Relaxed structures: LaIn3

In LaIn3, every La atom was replaced by Mg, Y or Lu. Each began in the structure of LaIn3, and the atoms and the lattice relaxed within its symmetry.

LaIn3 (Pm-3m), relaxed in r2SCAN (VASP):
{"group": "Pm-3m", "cell": {"a": 4.767}, "sites": [["In", "3c", 0, 0.5, 0.5], ["La", "1a", 0, 0, 0]]}

LaIn3 (Pm-3m), relaxed in vdW-DF-cx (SIESTA):
{"group": "Pm-3m", "cell": {"a": 4.733}, "sites": [["In", "3c", 0, 0.5, 0.5], ["La", "1a", 0, 0, 0]]}

YIn3 (Pm-3m), relaxed in vdW-DF-cx (SIESTA):
{"group": "Pm-3m", "cell": {"a": 4.589}, "sites": [["In", "3c", 0, 0.5, 0.5], ["Y", "1a", 0, 0, 0]]}

LuIn3 (Pm-3m), relaxed in r2SCAN (VASP):
{"group": "Pm-3m", "cell": {"a": 4.565}, "sites": [["In", "3c", 0, 0.5, 0.5], ["Lu", "1a", 0, 0, 0]]}

LuIn3 (Pm-3m), relaxed in vdW-DF-cx (SIESTA):
{"group": "Pm-3m", "cell": {"a": 4.547}, "sites": [["In", "3c", 0, 0.5, 0.5], ["Lu", "1a", 0, 0, 0]]}

LuIn3 (Pm-3m), held on the lattice of LaIn3, relaxed in r2SCAN (VASP):
{"group": "Pm-3m", "cell": {"a": 4.767}, "sites": [["In", "3c", 0, 0.5, 0.5], ["Lu", "1a", 0, 0, 0]]}

LuIn3 (Pm-3m), held on the lattice of LaIn3, relaxed in LDA (GPAW):
{"group": "Pm-3m", "cell": {"a": 4.651}, "sites": [["In", "3c", 0, 0.5, 0.5], ["Lu", "1a", 0, 0, 0]]}

LuIn3 (Pm-3m), held on the lattice of LaIn3, relaxed in vdW-DF-cx (SIESTA):
{"group": "Pm-3m", "cell": {"a": 4.733}, "sites": [["In", "3c", 0, 0.5, 0.5], ["Lu", "1a", 0, 0, 0]]}
